Relaxed structures: In

Films of In with (110) faces were cut to different thicknesses. Each has the bulk's composition, and bare surfaces. The in-plane lattice was held at the bulk's, and all atoms relaxed.

The (110) surface of In (Fm-3m), 6.8 Å film, relaxed in PBE (GPAW):
4
Lattice="3.3703 0 0 0 4.7663 0 0 0 18.0721" pbc="T T F"
In 1.685 2.383 6.632
In 0 0 8.1
In 1.685 2.383 9.972
In 0 0 11.44

The (110) surface of In (Fm-3m), 8.5 Å film, relaxed in PBE (GPAW):
5
Lattice="3.3703 0 0 0 4.7663 0 0 0 19.7628" pbc="T T F"
In 1.685 2.383 6.675
In 0 0 8.215
In 1.685 2.383 9.881
In 0 0 11.548
In 1.685 2.383 13.087

The (110) surface of In (Fm-3m), 10.1 Å film, relaxed in PBE (GPAW):
6
Lattice="3.3703 0 0 0 4.7663 0 0 0 21.4535" pbc="T T F"
In 1.685 2.383 6.755
In 0 0 8.249
In 1.685 2.383 9.979
In 0 0 11.474
In 1.685 2.383 13.205
In 0 0 14.699

The (110) surface of In (Fm-3m), 11.8 Å film, relaxed in PBE (GPAW) (doubtful):
7
Lattice="3.3703 0 0 0 4.7663 0 0 0 23.1442" pbc="T T F"
In 1.685 2.383 6.657
In 0 0 8.221
In 1.685 2.383 9.94
In 0 0 11.572
In 1.685 2.383 13.204
In 0 0 14.923
In 1.685 2.383 16.488
